Relaxed structures: YAlO3

In YAlO3, a fraction x of the Y atoms was replaced by Gd. Every composition used one cell of 10 atoms with 2 of these sites, and the atoms and the lattice relaxed.

GdAlO3 (R-3c), spin-polarized, relaxed in PBE (VASP):
{"group": "R-3c", "cell": {"a": 5.337, "c": 12.853}, "sites": [["Al", "6b", 0, 0, 0], ["Gd", "6a", 0, 0, 0.25], ["O", "18e", 0, 0.4317, 0.25]]}
